Crystal record: NbV2W3Mo6 (Cmmm)

The starting structure is a calculated one from the Alexandria database (agm004650280).

r2SCAN: meta-GGA DFT (our DFT code), gave the structure
HSE06: hybrid DFT (our DFT code), at the r2SCAN geometry
PBEsol: plane-wave DFT (our DFT code), relaxed for itself
PET-OMAD-S: machine-learned potential, relaxed for itself

Computing times, on virtual CPUs of a shared AMD EPYC server
Method | k-points | One run
r2SCAN (our DFT code) | 9×9×4 | 2.6 min on 1 CPU
r2SCAN (VASP) | 9×9×4 | not given
PBEsol (our DFT code) | 9×9×4 | 1.7 min on 1 CPU
MS-PBEl (VASP) | 9×9×4 | not given
r2SCAN+SOC (our DFT code) | 9×9×4 | 1.7 min on 4 CPUs
HSE06 (our DFT code) | 9×9×4 | 73 s on 12 CPUs
PET-OMAD-S | n/a | under 1 s on 1 CPU
One run is the wall time to compute the 12-atom cell from scratch, at fixed geometry with those k-points, plus any analysis of its bands, orbitals and charges, which differs between methods.

HSE06 tends to make a metal's bands too wide and its moments too large, so a GGA is often nearer to measurement. The density of states is a broadened average over interpolated bands, and can be 20% or more from the value at the Fermi level itself.

The crystal is orthorhombic, Cmmm (No. 65), with a = 4.466 Å, b = 9.426 Å, c = 8.832 Å. Its sites are V 4i (0, 0.331, 0); Nb 2a (0, 0, 0); Mo 4l (0, 1/2, 0.248), 8n (0, 0.168, 0.248); W 2d (0, 0, 1/2), 4j (0, 0.333, 1/2).

Formation energy (eV/atom): r2SCAN gives −0.060, PBEsol gives −0.059, PET-OMAD-S gives −0.043
Volume per atom (Å³): r2SCAN gives 15.49, PBEsol gives 15.20, PET-OMAD-S gives 15.22
Bulk modulus (GPa): PBEsol gives 267, PET-OMAD-S gives 243
Density of states within 0.4 eV of E_F (states/eV per atom): r2SCAN gives 0.53, HSE06 gives 0.42, PBEsol gives 0.55
Shear modulus (GPa): PBEsol gives 118, PET-OMAD-S gives 85
Debye temperature from elasticity (K): PBEsol gives 421, PET-OMAD-S gives 359
Highest phonon at Γ (cm⁻¹): PBEsol gives 269, PET-OMAD-S gives 260

It has no band gap in r2SCAN, and the states at the Fermi level are mainly Mo d and V d. It has none in HSE06 either.

At 0 K, PBEsol finds no imaginary vibration at the zone centre.